Relaxed structures: SnSi6C

In SnSi6C, every Sn atom was replaced by Ge or Pb. Each began in the structure of SnSi6C, and the atoms and the lattice relaxed within its symmetry.

GeSi6C (P-42m), relaxed in r2SCAN (VASP):
{"group": "P-42m", "cell": {"a": 5.198, "c": 5.181}, "sites": [["C", "1a", 0, 0, 0], ["Ge", "1d", 0.5, 0.5, 0], ["Si", "2f", 0, 0.5, 0.5], ["Si", "4n", 0.2227, 0.2227, 0.7726]]}

GeSi6C (P-42m), relaxed in PBEsol (Quantum ESPRESSO):
{"group": "P-42m", "cell": {"a": 5.188, "c": 5.169}, "sites": [["C", "1a", 0, 0, 0], ["Ge", "1d", 0.5, 0.5, 0], ["Si", "2f", 0, 0.5, 0.5], ["Si", "4n", 0.2214, 0.2214, 0.7735]]}

GeSi6C (P-42m), relaxed in LDA (GPAW):
{"group": "P-42m", "cell": {"a": 5.164, "c": 5.144}, "sites": [["C", "1a", 0, 0, 0], ["Ge", "1d", 0.5, 0.5, 0], ["Si", "2f", 0, 0.5, 0.5], ["Si", "4n", 0.2212, 0.2212, 0.7734]]}

PbSi6C (P-42m), relaxed in PBEsol (Quantum ESPRESSO):
{"group": "P-42m", "cell": {"a": 5.399, "c": 5.145}, "sites": [["C", "1a", 0, 0, 0], ["Pb", "1d", 0.5, 0.5, 0], ["Si", "2f", 0, 0.5, 0.5], ["Si", "4n", 0.2047, 0.2047, 0.7614]]}

PbSi6C (P-42m), relaxed in LDA (GPAW):
{"group": "P-42m", "cell": {"a": 5.362, "c": 5.124}, "sites": [["C", "1a", 0, 0, 0], ["Pb", "1d", 0.5, 0.5, 0], ["Si", "2f", 0, 0.5, 0.5], ["Si", "4n", 0.2056, 0.2056, 0.7622]]}

GeSi6C (P-42m), held on the lattice of SnSi6C, relaxed in r2SCAN (VASP):
{"group": "P-42m", "cell": {"a": 5.343, "c": 5.233}, "sites": [["C", "1a", 0, 0, 0], ["Ge", "1d", 0.5, 0.5, 0], ["Si", "2f", 0, 0.5, 0.5], ["Si", "4n", 0.2236, 0.2236, 0.7718]]}

GeSi6C (P-42m), held on the lattice of SnSi6C, relaxed in PBEsol (Quantum ESPRESSO):
{"group": "P-42m", "cell": {"a": 5.337, "c": 5.2}, "sites": [["C", "1a", 0, 0, 0], ["Ge", "1d", 0.5, 0.5, 0], ["Si", "2f", 0, 0.5, 0.5], ["Si", "4n", 0.2221, 0.2221, 0.773]]}

GeSi6C (P-42m), held on the lattice of SnSi6C, relaxed in LDA (GPAW):
{"group": "P-42m", "cell": {"a": 5.303, "c": 5.172}, "sites": [["C", "1a", 0, 0, 0], ["Ge", "1d", 0.5, 0.5, 0], ["Si", "2f", 0, 0.5, 0.5], ["Si", "4n", 0.2218, 0.2218, 0.773]]}
